In8Ga4PNSb10 (P3m1)

This crystal was modelled from In4Ga2AsSb5 (Cm; itself made from InSb by substitution) by replacing As by P, then replacing 50% of the P by N in an ordered pattern. Its cell repeats the parent's along one axis only, so it is a superlattice, whose gap and energy can be far from those of a well-mixed alloy.

The geometry is from PBEsol (420 eV cutoff) under symmetry constraints. Values from the machine-learned potential PET-OMat-S and r2SCAN follow a separate relaxation.

Computing times, on virtual CPUs of a shared Intel Xeon (Granite Rapids) server
Method | k-points | One run
PBEsol | 9×9×1 | 2.9 min on 6 CPUs
r2SCAN | 9×9×1 | 1.8 min on 4 CPUs
PBE0+D3(BJ)-ATM | 5×5×1 | 23 min on 8 CPUs
PET-OMat-S | n/a | under 1 s on 1 CPU
One run is the wall time to compute the 24-atom cell from scratch, at fixed geometry with those k-points, plus any analysis of its bands, orbitals and charges, which differs between methods.

A machine-learned potential finds that this structure, once disturbed, distorts and gains at least 20 meV per atom. The formation energy's elemental references include orthorhombic P.

The crystal is trigonal (P3m1). Its primitive cell in extended XYZ format, in Å:
24
Lattice="3.7976 -2.1925 0 3.7976 2.1925 0 0 0 43.4031" pbc="T T T"
Ga 2.532 0 43.215
Ga 2.532 0 21.068
Ga 2.532 0 15.049
Ga 2.532 0 36.398
N 2.532 0 19.144
P 2.532 0 40.833
In 5.063 0 3.498
In 5.063 0 24.85
In 5.063 0 11.291
In 5.063 0 32.654
In 2.532 0 7.392
In 2.532 0 28.756
In 5.063 0 18.743
In 5.063 0 40.092
Sb 5.063 0 0.686
Sb 5.063 0 22.047
Sb 2.532 0 4.591
Sb 2.532 0 25.958
Sb 5.063 0 8.484
Sb 5.063 0 29.852
Sb 2.532 0 12.382
Sb 2.532 0 33.743
Sb 5.063 0 15.883
Sb 5.063 0 37.249

Property | Method and value
Formation energy (eV/atom) | PBEsol gives 0.008, PET-OMat-S gives −0.028, r2SCAN gives −0.124
Volume per atom (Å³) | PBEsol gives 30.12, PET-OMat-S gives 31.83, r2SCAN gives 30.57

It has no band gap in PBEsol.

At 0 K, PET-OMat-S finds a vibration that is very soft or unstable.